Monoclinic Mg2Cd3ZnO6 from first principles

Mg2Cd3ZnO6 was derived from Mg5ZnO6 (C2/m; itself made from MgO by substitution) by replacing 60% of the Mg by Cd in an ordered pattern.

How was it computed?
The geometry is from PBE (GPAW, 800 eV cutoff) under symmetry constraints. Single-point runs followed with the hybrid HSEsol (VASP). Values from the machine-learned potential MACE-MPA-0 follow a separate relaxation.

Computing times, on virtual CPUs of a shared server
Method | k-points | One run
PBE (GPAW) | 9×5×9 | 5.2 min on 8 CPUs
r2SCAN+D3(BJ) (VASP) | 9×5×9 | not given
HSEsol (VASP) | 5×3×5 | not given
MACE-MPA-0 | n/a | under 1 s on 1 CPU
One run is the wall time to compute the 12-atom cell from scratch, at fixed geometry with those k-points, plus any analysis of its bands, orbitals and charges, which differs between methods.

The HSEsol k-mesh misses a band edge, which was reached by a step of 0.12 eV along the PBE bands.

Where are the atoms?
The crystal is monoclinic (C2/m). Its primitive cell in POSCAR format:
Mg2Cd3ZnO6
1.0
-3.1847 0 0
0 -1.5366 6.2608
1.5923 7.0123 -0.0673
O Mg Cd Zn
6 2 3 1
Direct
0.0075 0.2356 0.015
0.9925 0.7644 0.985
0.6735 0.5656 0.347
0.6612 0.102 0.3224
0.3388 0.898 0.6776
0.3265 0.4344 0.653
0.8332 0.667 0.6663
0.1668 0.333 0.3337
0.8344 0.1665 0.6687
0.5 0.5 0
0.1656 0.8335 0.3313
0.5 0 0

What is known of its stability?
At 0 K, MACE-MPA-0 finds no imaginary vibration in a supercell of 24 atoms. Its PBE energy of mixing from Mg5ZnO6 and Cd5ZnO6 in the C2/m structure is +30 meV/atom.

What does the calculation predict?
Method | Band gap (eV) | Formation energy (eV/atom) | Volume per atom (Å³) | Bulk modulus (GPa)
PBE | 0.63 | −1.562 | 11.62 | n/a
HSEsol | 1.96 | n/a | n/a | n/a
MACE-MPA-0 | n/a | −1.716 | 11.67 | 137

In PBE the gap is nearly direct; the valence edge is mainly O p; the conduction edge is mainly O s and Cd s.